Cs3RbGd4Se8 (R-3m)

Cs3RbGd4Se8 was built from RbGdSe2 (R-3m) by replacing 75% of the Rb by Cs in an ordered pattern.

The geometry is from PBEsol (our DFT code, 420 eV cutoff) under symmetry constraints. Single-point runs followed with the hybrid HSE06 (VASP). Values from the machine-learned potential PET-OMat-S follow a separate relaxation.

Computing times, on virtual CPUs of a shared AMD EPYC server
Method | k-points | One run
PBEsol (our DFT code) | 4×4×4 | 83 s on 2 CPUs
r2SCAN (our DFT code) | 4×4×4 | 49 s on 4 CPUs
HISS (our DFT code) | 2×2×2 | 2.1 min on 4 CPUs
HSE06 (VASP) | 2×2×2 | not given
PET-OMat-S | n/a | under 1 s on 1 CPU
One run is the wall time to compute the 16-atom cell from scratch, at fixed geometry with those k-points, plus any analysis of its bands, orbitals and charges, which differs between methods. Semilocal runs correct the energies, forces and stresses of HISS (our DFT code) for a coarse k-mesh, and a single run's time leaves them out.

PBEsol: Without U the 4f levels lie too near the Fermi level. HSE06: An open 4f shell can settle in one of several states. Bulk Cs3RbGd4Se8 was computed with parallel spins. At its relaxed geometry under PBEsol, the lower of two antiparallel starts ends within 15 meV per magnetic atom, so the true order is left open.

Property | PBEsol | HSE06 | PET-OMat-S
Band gap (eV) | 1.33 | 2.36 | n/a
Formation energy (eV/atom) | −1.749 | n/a | −1.742
Spin moment per atom (μB) | 1.75 | 1.75 | n/a
Volume per atom (Å³) | 31.54 | n/a | 33.44

In PBEsol the valence edge is mainly Se p; the conduction edge is mainly Gd f.

At 0 K, PBEsol finds no imaginary vibration at the zone centre. Its PBEsol energy of mixing from RbGdSe2 and CsGdSe2 in the R-3m structure is +3 meV/atom.

The crystal is trigonal (R-3m). Its primitive cell in fractional coordinates:
a, b, c = 8.46, 8.46, 9.495 Å; α, β, γ = 116.45°, 63.55°, 120°
Se 0.729 0.7691 0.3093
Se 0.7295 0.2705 0.3116
Se 0.2309 0.7691 0.3093
Se 0.2309 0.271 0.3093
Se 0.7691 0.2309 0.6907
Se 0.7691 0.729 0.6907
Se 0.271 0.2309 0.6907
Se 0.2705 0.7295 0.6884
Cs 0 0 0
Cs 0 0.5 0
Cs 0.5 0 0
Rb 0.5 0.5 0
Gd 0.5 0 0.5
Gd 0.5 0.5 0.5
Gd 0 0 0.5
Gd 0 0.5 0.5